Relaxed structures: Sc4AsSb2Bi

Biaxial strain was applied to Sc4AsSb2Bi in the (001) plane. Positive strain is tensile. Indices refer to the conventional cell of the ordered crystal (P2/m). The atoms and the rest of the lattice relaxed, so that the only stress is the imposed one.

Sc4AsSb2Bi (P2/m), relaxed in HSE06:
{"group": "P2/m", "cell": {"a": 7.104, "b": 4.086, "c": 7.132, "beta": 109.3}, "sites": [["As", "1f", 0, 0.5, 0.5], ["Bi", "1a", 0, 0, 0], ["Sb", "1e", 0.5, 0.5, 0], ["Sb", "1g", 0.5, 0, 0.5], ["Sc", "2m", 0.2385, 0, 0.7347], ["Sc", "2n", 0.2466, 0.5, 0.2616]]}

Sc4AsSb2Bi (P2/m), -1.2% biaxial strain in the (001) plane, relaxed in r2SCAN:
{"group": "P2/m", "cell": {"a": 7.028, "b": 4.051, "c": 7.206, "beta": 108.93}, "sites": [["As", "1f", 0, 0.5, 0.5], ["Bi", "1a", 0, 0, 0], ["Sb", "1e", 0.5, 0.5, 0], ["Sb", "1g", 0.5, 0, 0.5], ["Sc", "2m", 0.2379, 0, 0.7337], ["Sc", "2n", 0.2465, 0.5, 0.2621]]}

Sc4AsSb2Bi (P2/m), -1.2% biaxial strain in the (001) plane, relaxed in PBEsol:
{"group": "P2/m", "cell": {"a": 6.936, "b": 3.998, "c": 7.135, "beta": 108.84}, "sites": [["As", "1f", 0, 0.5, 0.5], ["Bi", "1a", 0, 0, 0], ["Sb", "1e", 0.5, 0.5, 0], ["Sb", "1g", 0.5, 0, 0.5], ["Sc", "2m", 0.2371, 0, 0.7326], ["Sc", "2n", 0.2466, 0.5, 0.263]]}

Sc4AsSb2Bi (P2/m), -1.2% biaxial strain in the (001) plane, relaxed in HSE06:
{"group": "P2/m", "cell": {"a": 7.018, "b": 4.037, "c": 7.189, "beta": 108.9}, "sites": [["As", "1f", 0, 0.5, 0.5], ["Bi", "1a", 0, 0, 0], ["Sb", "1e", 0.5, 0.5, 0], ["Sb", "1g", 0.5, 0, 0.5], ["Sc", "2m", 0.2383, 0, 0.7343], ["Sc", "2n", 0.2467, 0.5, 0.2615]]}

Sc4AsSb2Bi (P2/m), -2.4% biaxial strain in the (001) plane, relaxed in r2SCAN:
{"group": "P2/m", "cell": {"a": 6.942, "b": 4.002, "c": 7.27, "beta": 108.53}, "sites": [["As", "1f", 0, 0.5, 0.5], ["Bi", "1a", 0, 0, 0], ["Sb", "1e", 0.5, 0.5, 0], ["Sb", "1g", 0.5, 0, 0.5], ["Sc", "2m", 0.2376, 0, 0.7332], ["Sc", "2n", 0.2466, 0.5, 0.2621]]}

Sc4AsSb2Bi (P2/m), -2.4% biaxial strain in the (001) plane, relaxed in PBEsol:
{"group": "P2/m", "cell": {"a": 6.852, "b": 3.949, "c": 7.208, "beta": 108.42}, "sites": [["As", "1f", 0, 0.5, 0.5], ["Bi", "1a", 0, 0, 0], ["Sb", "1e", 0.5, 0.5, 0], ["Sb", "1g", 0.5, 0, 0.5], ["Sc", "2m", 0.2369, 0, 0.7322], ["Sc", "2n", 0.2467, 0.5, 0.263]]}

Sc4AsSb2Bi (P2/m), -2.4% biaxial strain in the (001) plane, relaxed in HSE06:
{"group": "P2/m", "cell": {"a": 6.933, "b": 3.988, "c": 7.248, "beta": 108.5}, "sites": [["As", "1f", 0, 0.5, 0.5], ["Bi", "1a", 0, 0, 0], ["Sb", "1e", 0.5, 0.5, 0], ["Sb", "1g", 0.5, 0, 0.5], ["Sc", "2m", 0.2381, 0, 0.734], ["Sc", "2n", 0.2468, 0.5, 0.2615]]}

Sc4AsSb2Bi (P2/m), -3.6% biaxial strain in the (001) plane, relaxed in r2SCAN:
{"group": "P2/m", "cell": {"a": 6.857, "b": 3.953, "c": 7.334, "beta": 108.13}, "sites": [["As", "1f", 0, 0.5, 0.5], ["Bi", "1a", 0, 0, 0], ["Sb", "1e", 0.5, 0.5, 0], ["Sb", "1g", 0.5, 0, 0.5], ["Sc", "2m", 0.2373, 0, 0.7328], ["Sc", "2n", 0.2468, 0.5, 0.2622]]}

Sc4AsSb2Bi (P2/m), -3.6% biaxial strain in the (001) plane, relaxed in PBEsol:
{"group": "P2/m", "cell": {"a": 6.768, "b": 3.901, "c": 7.283, "beta": 108.0}, "sites": [["As", "1f", 0, 0.5, 0.5], ["Bi", "1a", 0, 0, 0], ["Sb", "1e", 0.5, 0.5, 0], ["Sb", "1g", 0.5, 0, 0.5], ["Sc", "2m", 0.2366, 0, 0.7317], ["Sc", "2n", 0.2468, 0.5, 0.2632]]}

Sc4AsSb2Bi (P2/m), -3.6% biaxial strain in the (001) plane, relaxed in HSE06:
{"group": "P2/m", "cell": {"a": 6.847, "b": 3.939, "c": 7.31, "beta": 108.11}, "sites": [["As", "1f", 0, 0.5, 0.5], ["Bi", "1a", 0, 0, 0], ["Sb", "1e", 0.5, 0.5, 0], ["Sb", "1g", 0.5, 0, 0.5], ["Sc", "2m", 0.2379, 0, 0.7336], ["Sc", "2n", 0.2469, 0.5, 0.2616]]}

Sc4AsSb2Bi (P2/m), -3.6% biaxial strain in the (001) plane, other dimensions held, relaxed in r2SCAN:
{"group": "P2/m", "cell": {"a": 6.857, "b": 3.953, "c": 7.117, "beta": 108.68}, "sites": [["As", "1f", 0, 0.5, 0.5], ["Bi", "1a", 0, 0, 0], ["Sb", "1e", 0.5, 0.5, 0], ["Sb", "1g", 0.5, 0, 0.5], ["Sc", "2m", 0.2375, 0, 0.7334], ["Sc", "2n", 0.2465, 0.5, 0.262]]}

Sc4AsSb2Bi (P2/m), -3.6% biaxial strain in the (001) plane, other dimensions held, relaxed in PBEsol:
{"group": "P2/m", "cell": {"a": 6.768, "b": 3.901, "c": 7.034, "beta": 108.63}, "sites": [["As", "1f", 0, 0.5, 0.5], ["Bi", "1a", 0, 0, 0], ["Sb", "1e", 0.5, 0.5, 0], ["Sb", "1g", 0.5, 0, 0.5], ["Sc", "2m", 0.2369, 0, 0.7325], ["Sc", "2n", 0.2466, 0.5, 0.2627]]}

Sc4AsSb2Bi (P2/m), -3.6% biaxial strain in the (001) plane, other dimensions held, relaxed in HSE06:
{"group": "P2/m", "cell": {"a": 6.847, "b": 3.939, "c": 7.104, "beta": 108.66}, "sites": [["As", "1f", 0, 0.5, 0.5], ["Bi", "1a", 0, 0, 0], ["Sb", "1e", 0.5, 0.5, 0], ["Sb", "1g", 0.5, 0, 0.5], ["Sc", "2m", 0.238, 0, 0.734], ["Sc", "2n", 0.2467, 0.5, 0.2615]]}
